Crystal record: Mn2GaAlO5 (P63/mmc)

The starting structure is that of Zn2InGaO5 (P63/mmc), with Zn replaced by Mn, and In replaced by Al.

VASP relaxed the atoms and the lattice in PBE+U, with PBE PAW potentials (O, Al, Mn_pv, Ga_d), a 520 eV cutoff, Gaussian smearing of 0.05 eV, U = 3.9 eV on Mn d and 8×8×1 k-points along the computed cell's own vectors. r2SCAN was run once at that geometry, with no U, from the same starting spins. The spins are collinear and spin–orbit coupling is left out, so no moment has an orbital part. An atom's moment is the part within a sphere round it, so the atoms' moments needn't add up to the cell's. In a test, such moments on V to Ni lay typically 0.2 to 0.4 μB from measured ordered moments. In a test, a search of spin orders like the one below ended with antiparallel spins for three in four known antiferromagnets, and with parallel ones for seven in eight ferromagnets.

Computing times, on virtual CPUs of a shared server
Method | k-points | Work | Runs | Total CPU time
PBE+U (VASP) | 8×8×1 | 1 cell of 18 atoms, relaxed | 6 | 32 min
r2SCAN (VASP) | 8×8×1 | 1 cell of 18 atoms, fixed geometry | 1 | 13 min
A total includes any relaxation, mostly from another method's geometry, and further runs for band edges, spin states, other properties or references, whose cells and meshes can differ.

The PBE+U formation energy is against the pure elements, each relaxed by the same method but with no U on Mn. It includes the fitted corrections of Wang et al. (2021) that the Materials Project uses: −0.687 eV for each O and −1.668 eV for each Mn. In a test on known compounds, such values lay typically 0.05 eV per atom from measured enthalpies, and over 0.18 in one case of ten. It doesn't show whether the crystal is stable against other compounds.

Net spin moment of the 18-atom cell: PBE+U gives 0.00 μB, r2SCAN gives 0.00 μB
Formation energy: PBE+U gives −2.294 eV/atom
Volume: PBE+U gives 11.75 Å³ per atom

In PBE+U the state given has antiparallel spins that cancel, and a gap at the computed k-points. Its spins started with sizes of 5 μB on Mn. The crystal was first relaxed from a start with parallel spins, and two other patterns of signs were then tried at that geometry. The lower lay 1 meV per atom of Mn below the first state, so it was relaxed in its turn and is the one given. The first had parallel spins, with a net moment of 20.00 μB for this cell. So small a difference leaves the true order open. The relaxation kept the symmetry of the atoms and their starting spins. Any distortions of under 0.02 Å were then averaged out.

The crystal is hexagonal (P63/mmc). Its 18-atom cell in POSCAR format:
Mn2GaAlO5
1.0
3.232 0 0
-1.616 2.799 0
0 0 23.3814
O Al Mn Ga
10 2 4 2
Direct
0.3333 0.6667 0.5386
0 0 0.6635
0.3333 0.6667 0.75
0 0 0.8365
0.3333 0.6667 0.9614
0.6667 0.3333 0.0386
0 0 0.1635
0.6667 0.3333 0.25
0 0 0.3365
0.6667 0.3333 0.4614
0 0 0.5
0 0 0
0.3333 0.6667 0.6283
0.3333 0.6667 0.8717
0.6667 0.3333 0.1283
0.6667 0.3333 0.3717
0 0 0.75
0 0 0.25

Spin moments in μB, in the same order of atoms:
PBE+U: 0.02 0.10 0.00 −0.10 −0.02 0.02 0.10 0.00 −0.10 −0.02 0.00 0.00 4.56 −4.56 4.56 −4.56 0.00 0.00
r2SCAN: 0.03 0.16 0.00 −0.16 −0.03 0.03 0.16 0.00 −0.16 −0.03 0.00 0.00 4.45 −4.45 4.45 −4.45 0.00 0.00